Ni2GaS3 (Cc)

The starting structure is a calculated one from the Open Quantum Materials Database.

How was it computed?
The geometry is from r2SCAN (our DFT code, 500 eV cutoff) under symmetry constraints. Single-point runs followed with the hybrid HSE06 (our DFT code). Values from PBEsol (our DFT code) follow a separate relaxation.

Computing times, on virtual CPUs of a shared AMD EPYC server
Method | k-points | One run
r2SCAN (our DFT code) | 6×6×6 | 2.7 min on 1 CPU
r2SCAN (VASP) | 6×6×6 | not given
PBEsol (our DFT code) | 6×6×6 | 94 s on 1 CPU
r2SCAN+rVV10 (our DFT code) | 6×6×6 | 83 s on 1 CPU
HSE06 (our DFT code) | 6×6×6 | 3.1 min on 8 CPUs
HISS (our DFT code) | 6×6×6 | 3.2 min on 8 CPUs
PBEsol+DMFT (w2dynamics) | 6×6×6 | not given
One run is the wall time to compute the 12-atom cell from scratch, at fixed geometry with those k-points, plus any analysis of its bands, orbitals and charges, which differs between methods. DMFT's k-points and times are for primitive cells, which can have fewer atoms, and one run covers its bands and all the iterations of its loop.

The properties listed below are for a state with no moment on Ni. The formation energy's elemental references include the S8 molecule. HSE06 tends to make a metal's bands too wide and its moments too large, so a GGA is often nearer to measurement. The density of states is a broadened average over interpolated bands, and can be 20% or more from the value at the Fermi level itself.

Where are the atoms?
{"space_group": "Cc (No. 9)", "abc_angstrom": [6.338, 10.889, 6.267], "angles": [90, 109.72, 90], "sites": [["S", "4a", 0.1251, 0.4119, 0.3807], ["S", "4a", 0.1219, 0.2412, 0.8647], ["S", "4a", 0.1, 0.0823, 0.3684], ["Ni", "4a", 0.0001, 0.0838, 0.0014], ["Ni", "4a", 0.4861, 0.7483, 0.496], ["Ga", "4a", 0.4838, 0.0883, 0.4887]]}

What is known of its stability?
At 0 K, PBEsol finds no imaginary vibration at the zone centre.

What does the calculation predict?
Property | r2SCAN | HSE06 | PBEsol
Formation energy (eV/atom) | −0.558 | n/a | −0.512
Volume per atom (Å³) | 16.96 | n/a | 16.64
Bulk modulus (GPa) | n/a | n/a | 105
Density of states within 0.4 eV of E_F (states/eV per atom) | 0.77 | 0.52 | 0.75

It has no band gap in r2SCAN, and the states at the Fermi level are mainly Ni d. It has none in HSE06 or HISS either. The hybrid HISS in our DFT code disagrees on the density of states within 0.4 eV of E_F, giving 0.26 states/eV per atom. Dynamical mean-field theory (PBEsol+DMFT in w2dynamics; U = 8.5 eV and J = 0.93 eV on Ni d; a static U of 3 eV on S p) describes the paramagnet at 600 K. Such results depend on U and J, and some true Mott insulators stay metals. The paramagnet is a Fermi liquid. It has a mass enhancement of 1.9 and no large unscreened d moment.